Relaxed structures: ZrNbCu2

In ZrNbCu2, every Cu atom was replaced by Zn, Ag or Au. Each began in the structure of ZrNbCu2, and the atoms and the lattice relaxed within its symmetry.

ZrNbCu2 (Amm2), unstable to distortion according to a learned potential, relaxed in PBE (VASP):
{"group": "Amm2", "cell": {"a": 4.061, "b": 3.059, "c": 10.551}, "sites": [["Cu", "2a", 0, 0, 0.0699], ["Cu", "2b", 0.5, 0, 0.9338], ["Nb", "2b", 0.5, 0, 0.6593], ["Zr", "2a", 0, 0, 0.3369]]}

ZrNbAg2 (Amm2), relaxed in PBE (VASP):
{"group": "Amm2", "cell": {"a": 4.714, "b": 2.76, "c": 11.597}, "sites": [["Ag", "2a", 0, 0, 0.0676], ["Ag", "2b", 0.5, 0, 0.9364], ["Nb", "2b", 0.5, 0, 0.672], ["Zr", "2a", 0, 0, 0.3241]]}

ZrNbAu2 (Amm2), unstable to distortion according to a learned potential, relaxed in PBE (VASP):
{"group": "Amm2", "cell": {"a": 4.629, "b": 2.887, "c": 11.245}, "sites": [["Au", "2a", 0, 0, 0.4247], ["Au", "2b", 0.5, 0, 0.5714], ["Nb", "2b", 0.5, 0, 0.8382], ["Zr", "2a", 0, 0, 0.1656]]}

ZrNbAg2 (Amm2), held on the lattice of ZrNbCu2, relaxed in r2SCAN (VASP):
{"group": "Amm2", "cell": {"a": 4.017, "b": 3.064, "c": 10.467}, "sites": [["Ag", "2a", 0, 0, 0.0725], ["Ag", "2b", 0.5, 0, 0.9294], ["Nb", "2b", 0.5, 0, 0.6687], ["Zr", "2a", 0, 0, 0.3293]]}

ZrNbAg2 (Amm2), held on the lattice of ZrNbCu2, relaxed in PBE (VASP):
{"group": "Amm2", "cell": {"a": 4.061, "b": 3.059, "c": 10.55}, "sites": [["Ag", "2a", 0, 0, 0.0723], ["Ag", "2b", 0.5, 0, 0.9297], ["Nb", "2b", 0.5, 0, 0.6695], ["Zr", "2a", 0, 0, 0.3284]]}
